HfTiIr2Si2 (Pmn21)

HfTiIr2Si2 was derived from ZrTiIr2Si2 (Pmn21; itself made from ZrPtSi by substitution) by replacing Zr by Hf.

Structure relaxed by PBE in a DFT program. Relaxed separately: the machine-learned potential PET-OMAD-S.

Computing times, on virtual CPUs of a shared Intel Xeon (Granite Rapids) server
Method | k-points | One run
PBE | 9×5×5 | 3.8 min on 1 CPU
r2SCAN+SOC | 9×5×5 | 8.6 min on 4 CPUs
PET-OMAD-S | n/a | under 1 s on 1 CPU
One run is the wall time to compute the 12-atom cell from scratch, at fixed geometry with those k-points, plus any analysis of its bands, orbitals and charges, which differs between methods.

The density of states is a broadened average over interpolated bands, and can be 20% or more from the value at the Fermi level itself.

The crystal is orthorhombic (Pmn21). Its primitive cell in fractional coordinates:
a, b, c = 3.917, 6.404, 7.337 Å; α, β, γ = 90°, 90°, 90°
Si 0 0.4812 0.8774
Si 0 0.968 0.6237
Si 0.5 0.5188 0.3774
Si 0.5 0.032 0.1237
Ti 0.5 0.7728 0.8195
Ti 0 0.2272 0.3195
Hf 0.5 0.2686 0.6793
Hf 0 0.7314 0.1793
Ir 0 0.0957 0.9374
Ir 0 0.5938 0.5627
Ir 0.5 0.9043 0.4374
Ir 0.5 0.4062 0.0627

Property | Method and value
Formation energy (eV/atom) | PBE gives −1.030, PET-OMAD-S gives −1.079
Volume per atom (Å³) | PBE gives 15.34, PET-OMAD-S gives 14.92
Bulk modulus (GPa) | PET-OMAD-S gives 200
Density of states within 0.4 eV of E_F (states/eV per atom) | PBE gives 0.60

It has no band gap in PBE, and the states at the Fermi level are mainly Ti d and Ir d.

At 0 K, PET-OMAD-S finds no imaginary vibration in a supercell of 48 atoms.